CrB3P (P21/c)

The starting structure is that of MnB4 (P21/c), with Mn replaced by Cr, and the B on one of its sites replaced by P.

Method
VASP relaxed the atoms and the lattice in PBE, with PBE PAW potentials (B, P, Cr_pv), a 520 eV cutoff, Gaussian smearing of 0.1 eV and 5×5×5 k-points along the computed cell's own vectors. The spins are collinear and spin–orbit coupling is left out, so no moment has an orbital part. An atom's moment is the part within a sphere round it, so the atoms' moments needn't add up to the cell's.

Computing times, on virtual CPUs of a shared server
Method | k-points | Work | Runs | Total CPU time
PBE (VASP) | 5×5×5 | 1 cell of 20 atoms, relaxed | 7 | 87 min
A total includes any relaxation, mostly from another method's geometry, and further runs for band edges, spin states, other properties or references, whose cells and meshes can differ.

The PBE formation energy is against the pure elements, each relaxed by the same method, and has no fitted corrections. In a test on known compounds, such values lay typically 0.05 eV per atom from measured enthalpies, and over 0.18 in one case of ten. It doesn't show whether the crystal is stable against other compounds.

Results
Property | Method and value
Net spin moment of the 20-atom cell | PBE gives 0.00 μB
Formation energy | PBE gives −0.044 eV/atom
Volume | PBE gives 9.13 Å³ per atom

In PBE the state given has no atom with a moment of 0.1 μB or more, and no gap or one of under 0.1 eV. Its spins started with sizes of 3 μB on Cr. The crystal was first relaxed from a start with parallel spins, and two other patterns of signs were then tried at that geometry. Both ended with much the same moments as the first. An order that wasn't tried may lie lower. The relaxation kept the symmetry of the atoms and their starting spins. Any distortions of under 0.02 Å were then averaged out.

Structure
The crystal is monoclinic (P21/c). Its 20-atom cell in POSCAR format:
CrB3P
1.0
6.5987 0 0.0766
0 5.4248 0
-2.7028 0 5.0679
B P Cr
12 4 4
Direct
0.393 0.8154 0.6517
0.607 0.3154 0.8483
0.607 0.1846 0.3483
0.393 0.6846 0.1517
0.6289 0.8762 0.3177
0.3711 0.3762 0.1823
0.3711 0.1238 0.6823
0.6289 0.6238 0.8177
0.2662 0.8783 0.8618
0.7338 0.3783 0.6382
0.7338 0.1217 0.1382
0.2662 0.6217 0.3618
0.9033 0.8313 0.1375
0.0967 0.3313 0.3625
0.0967 0.1687 0.8625
0.9033 0.6687 0.6375
0.2872 0.9987 0.2839
0.7128 0.4987 0.2161
0.7128 0.0013 0.7161
0.2872 0.5013 0.7839

Spin moments in μB, in the same order of atoms:
PBE: 0.00 0.00 0.00 0.00 0.00 0.00 0.00 0.00 0.00 0.00 0.00 0.00 0.00 0.00 0.00 0.00 0.00 0.00 0.00 0.00